Computed properties of ScZr2AgCu2Al3 (Amm2)

This crystal was derived from ScZr2PdCu2Al3 (Amm2) by replacing Pd by Ag.

Structure relaxed by r2SCAN in our DFT code. Relaxed separately: the hybrid HSE06 (our DFT code) and PBEsol (our DFT code).

Computing times, on virtual CPUs of a shared AMD EPYC server
Method | k-points | One run
r2SCAN (our DFT code) | 8×6×6 | 64 s on 1 CPU
PBEsol (our DFT code) | 8×6×6 | 56 s on 1 CPU
SCAN+rVV10 (VASP) | 8×6×6 | not given
r2SCAN+D3(BJ) (our DFT code) | 8×6×6 | 60 s on 1 CPU
HSEsol (our DFT code) | 8×6×6 | 92 s on 6 CPUs
HSE06 (our DFT code) | 8×6×6 | 70 s on 8 CPUs
One run is the wall time to compute the 9-atom cell from scratch, at fixed geometry with those k-points, plus any analysis of its bands, orbitals and charges, which differs between methods.

The resistivity is only the part that phonons cause in a perfect, ordered crystal, by the Boltzmann equation with harmonic phonons and no thermal expansion. In tests, half of 74 compounds measured 1.1 to 2 times r2SCAN's value, or 1.2 to 2.1 times PBEsol's, in part from their defects. A quarter measured more, carbides often several times as much, and a few about a third less than was computed. The mean over directions is the inverse of the mean conductivity, and is near a polycrystal's value. HSE06 tends to make a metal's bands too wide and its moments too large, so a GGA is often nearer to measurement. The density of states is a broadened average over interpolated bands, and can be 20% or more from the value at the Fermi level itself.

Orthorhombic, Amm2 (No. 38), with a = 4.080 Å, b = 11.455 Å, c = 6.652 Å
Al 2b (1/2, 0, 0.325), 4e (1/2, 0.3706, 0.200)
Sc 2a (0, 0, 0.005)
Cu 4e (1/2, 0.1654, 0.075)
Zr 4d (0, 0.2144, 0.363)
Ag 2a (0, 0, 0.584)

Formation energy (eV/atom): r2SCAN gives −0.424, HSE06 gives −0.407, PBEsol gives −0.406
Volume per atom (Å³): r2SCAN gives 17.27, HSE06 gives 17.40, PBEsol gives 16.94
Resistivity from phonons at 300 K (mean over directions), in μΩ cm: r2SCAN gives 62.0, PBEsol gives 65.0
Bulk modulus (GPa): PBEsol gives 120
Density of states at E_F (states/eV per atom): r2SCAN gives 0.48, HSE06 gives 0.39, PBEsol gives 0.53
Shear modulus (GPa): PBEsol gives 62

It has no band gap in r2SCAN. It has none in HSEsol or HSE06 either.

At 0 K, r2SCAN finds no imaginary vibration in a supercell of 108 atoms.